Relaxed structures: Ba2PbTiO6

One point defect at a time was put into Ba2PbTiO6: Ba vacancy; O interstitial. The perfect cell has 30 atoms. Its lattice was held, and the atoms relaxed.

Ba2PbTiO6 (Cm), relaxed in PBE (VASP):
{"group": "Cm", "cell": {"a": 8.298, "b": 8.298, "c": 4.366, "beta": 90.0}, "sites": [["Ba", "4b", 0.25, 0.25, 0.0165], ["O", "2a", 0.0001, 0.5, 0.995], ["O", "2a", 0.2363, 0, 0.4792], ["O", "2a", 0.2637, 0.5, 0.4792], ["O", "2a", 0.5, 0.5, 0.9536], ["O", "4b", 0.5, 0.2637, 0.4794], ["Pb", "2a", 0, 0.5, 0.4994], ["Ti", "2a", 0, 0, 0.5438]]}

A neutral Ba vacancy in Ba2PbTiO6 (Cm), 30-atom cell, spin-polarized, relaxed in PBE (VASP):
29
Lattice="4.366 -5.8677 0.009 -4.354 0 -5.8767 4.3781 5.8677 -5.8588" pbc="T T T"
O 2.124 4.477 -10.179
O 2.248 1.429 -10.069
O 4.269 -0.02 -8.789
Ba 0.075 2.891 -8.779
Ti 2.487 -0.012 -8.726
Ba 4.415 2.907 -8.726
O 2.209 4.411 -7.461
O 2.063 -1.417 -7.434
O -2.309 1.402 -7.377
O 2.108 1.406 -7.419
Ba 0.038 -5.84 -5.855
O -0.004 2.73 -5.851
O -0.026 -2.904 -5.844
Pb 2.218 -2.869 -5.826
Ba 0.032 -0.03 -5.819
Pb 2.181 2.937 -5.824
Pb 6.504 2.865 -5.827
O 4.344 3.112 -5.811
O 2.084 -4.516 -4.35
O 2.032 -1.443 -4.187
O 6.578 -1.412 -4.219
O 2.044 1.442 -4.204
Ba 4.398 -2.87 -2.924
Ti -2.037 -0.016 -2.882
O -0.231 -0.007 -2.937
Ti 2.373 0.015 -2.926
O 4.131 0.013 -2.805
O 2.211 -4.404 -1.618
O 2.079 -1.345 -1.457

A neutral O interstitial in Ba2PbTiO6 (Cm), 30-atom cell, relaxed in PBE (VASP):
31
Lattice="4.366 -5.8677 0.009 -4.354 0 -5.8767 4.3781 5.8677 -5.8588" pbc="T T T"
Ba 0.009 5.793 -11.679
O 2.15 1.306 -10.163
O 1.989 4.385 -10.17
Ti 2.329 -0.104 -8.754
O 4.236 -0.081 -8.772
Ba 0.028 2.786 -8.769
Ba 4.369 2.817 -8.778
Ti 6.305 -0.114 -8.736
O 2.191 -1.483 -7.374
O 2.155 1.288 -7.398
O 6.349 1.312 -7.366
O 1.859 4.37 -7.36
O -2.068 1.297 -7.339
Ba 0.068 -0.11 -5.894
O 4.331 2.963 -5.949
Pb 2.214 -3.054 -5.804
O -0.009 -3.023 -5.84
Ba 4.388 -0.093 -5.772
Pb 2.181 2.84 -5.831
Pb 6.517 2.858 -5.839
O 0.018 2.725 -5.719
O 2.292 -1.528 -4.286
O 6.515 -1.46 -4.27
O 2.448 1.322 -4.311
O 2.07 -4.622 -4.236
O 0.453 0.306 -3.3
Ba 4.427 -2.968 -2.876
Ti 2.459 -0.093 -2.897
O 4.338 -0.105 -2.881
O -0.515 -0.471 -2.525
O 2.201 -1.455 -1.535
